Computed properties of FeCoSi4 (Fd-3m)

This crystal was modelled from FeNiSi4 (R-3m; itself made from CoSi2 by substitution) by replacing Ni by Co, then rearranging the Fe and Co atoms into a pattern of space group Fd-3m.

The DFT code relaxed the cell in PBE, with the DFT code's soft PAW datasets, plane waves to 420 eV, Gaussian smearing of 0.1 eV. A copy was also relaxed with the machine-learned potential MACE-MPA-0 and r2SCAN.

Computing times, on virtual CPUs of a shared Intel Xeon (Granite Rapids) server
Method | k-points | One run
PBE | 5×5×5 | 68 s on 1 CPU
r2SCAN | 5×5×5 | 73 s on 1 CPU
MACE-MPA-0 | n/a | under 1 s on 1 CPU
One run is the wall time to compute the 24-atom cell from scratch, at fixed geometry with those k-points, plus any analysis of its bands, orbitals and charges, which differs between methods.

The density of states is a broadened average over interpolated bands, and can be 20% or more from the value at the Fermi level itself. PBE: This metal's shear constants change too much with the k-mesh or smearing to give. The properties listed below are for a state with no moment on Co or Fe. The k-mesh alone can make changes of about 3% in the density of states, so its trend here is hardly resolved.

{"space_group": "Fd-3m (No. 227, origin choice 1)", "abc_angstrom": [10.747, 10.747, 10.747], "angles": [90, 90, 90], "sites": [["Si", "48f", 0, 0, 0.25], ["Si", "8a", 0, 0, 0], ["Si", "8b", 0, 0, 0.5], ["Fe", "16c", 0.125, 0.125, 0.125], ["Co", "16d", 0.125, 0.125, 0.625]]}

Formation energy (eV/atom): PBE gives −0.365, MACE-MPA-0 gives −0.391, r2SCAN gives −0.243
Volume per atom (Å³): PBE gives 12.93, MACE-MPA-0 gives 13.01, r2SCAN gives 12.61
Bulk modulus (GPa): PBE gives 177, MACE-MPA-0 gives 164
Density of states within 0.4 eV of E_F (states/eV per atom): PBE gives 0.57, r2SCAN gives 0.53

It has no band gap in PBE.

At 0 K, MACE-MPA-0 finds no imaginary vibration at the zone centre.